Triclinic W2MnO6 from first principles

The starting structure is that of CdBi2O6 (P321), with Cd replaced by Mn, and Bi replaced by W.

Method
VASP relaxed the atoms and the lattice in PBE+U, with PBE PAW potentials (O, Mn_pv, W_sv), a 520 eV cutoff, Gaussian smearing of 0.05 eV, U = 3.9 eV on Mn d, U = 6.2 eV on W d and 3×3×5 k-points along the computed cell's own vectors. r2SCAN was run once at that geometry, with no U, from the same starting spins. The spins are collinear and spin–orbit coupling is left out, so no moment has an orbital part. An atom's moment is the part within a sphere round it, so the atoms' moments needn't add up to the cell's. In a test, such moments on V to Ni lay typically 0.2 to 0.4 μB from measured ordered moments. In a test, a search of spin orders like the one below ended with antiparallel spins for three in four known antiferromagnets, and with parallel ones for seven in eight ferromagnets.

Computing times, on virtual CPUs of a shared Intel Xeon server
Method | k-points | Work | Runs | Total CPU time
PBE+U (VASP) | 3×3×5 | 1 cell of 27 atoms, relaxed | 21 | 21 h
r2SCAN (VASP) | 3×3×5 | 1 cell of 27 atoms, fixed geometry | 1 | 5.5 h
A total includes any relaxation, mostly from another method's geometry, and further runs for band edges, spin states, other properties or references, whose cells and meshes can differ.

The atoms moved far, or the cell changed much in shape, as it relaxed. So its bonds may not be those of the starting structure. The PBE+U formation energy is against the pure elements, each relaxed by the same method but with no U on Mn or W. It includes the fitted corrections of Wang et al. (2021) that the Materials Project uses: −0.687 eV for each O, −1.668 eV for each Mn and −4.438 eV for each W. In a test on known compounds, such values lay typically 0.05 eV per atom from measured enthalpies, and over 0.18 in one case of ten. It doesn't show whether the crystal is stable against other compounds.

Structure
The crystal is triclinic (P1). Its 27-atom cell in extended XYZ format, in Å:
27
Lattice="9.125 -0.0564 0.0046 -4.6113 7.7593 0.0256 0.0025 0.0172 4.7784" pbc="T T T"
O -3.2 6.866 3.643
O 0.015 1.544 3.663
O 3.024 6.835 3.641
O 7.578 0.674 1.144
O 1.386 0.858 1.15
O 4.586 6.11 1.147
O 1.316 4.009 3.451
O 0.217 6.902 3.449
O -1.536 4.593 3.473
O 2.934 3.202 1.322
O 5.958 3.677 1.361
O 4.793 0.992 1.334
O -1.535 6.069 1.349
O -0.04 3.405 1.353
O 1.441 5.972 1.377
O 6.096 1.717 3.46
O 3.022 1.719 3.45
O 4.556 4.241 3.445
Mn 3.356 0.013 4.767
Mn -1.686 2.851 0.02
Mn 2.825 4.878 4.743
W 4.439 7.667 4.787
W 0.015 5.123 2.365
W 4.523 2.605 2.408
W 1.419 2.317 2.364
W 6.294 0.027 2.437
W -3.093 5.414 2.392

Spin moments in μB, in the same order of atoms:
PBE+U: −0.02 −0.01 0.04 −0.01 −0.02 −0.01 0.01 0.01 0.00 0.02 0.01 0.00 0.02 0.03 −0.01 0.03 0.02 0.00 4.65 4.65 4.65 0.93 0.96 0.96 0.98 1.00 0.97
r2SCAN: −0.01 −0.02 0.05 −0.02 −0.02 −0.02 0.03 0.03 0.02 0.02 0.00 0.05 0.04 0.03 −0.01 0.02 0.01 0.04 4.55 4.56 4.55 0.92 0.90 −0.58 0.88 0.93 0.88

Results
Property | Method and value
Net spin moment of the 27-atom cell | PBE+U gives 21.00 μB, r2SCAN gives 19.00 μB
Formation energy | PBE+U gives −2.110 eV/atom
Volume | PBE+U gives 12.48 Å³ per atom

In PBE+U the state given has parallel spins, and a gap at the computed k-points. Its spins started with sizes of 5 μB on Mn and 0.6 μB on W. The crystal was first relaxed from a start with parallel spins, and two other patterns of signs were then tried at that geometry. The first state was taken further. The nearest other had antiparallel spins that don't cancel, with a net moment of 15.00 μB for this cell, and lay 27 meV per atom of Mn or W above it. An order that wasn't tried may lie lower. While the symmetry was kept, the lowest of these states had partly filled d levels and no gap. So it was relaxed again with no symmetry, which lets the d orbitals fill otherwise. That lowered it by 34 meV per atom, and gave the structure and values here. The orders weren't compared again. Any distortions of under 0.02 Å were then averaged out. The crystal started in the space group P321 and ended in P1. That change may belong to this one state at 0 K, and need not be seen in a sample. r2SCAN reached another spin state than PBE+U did.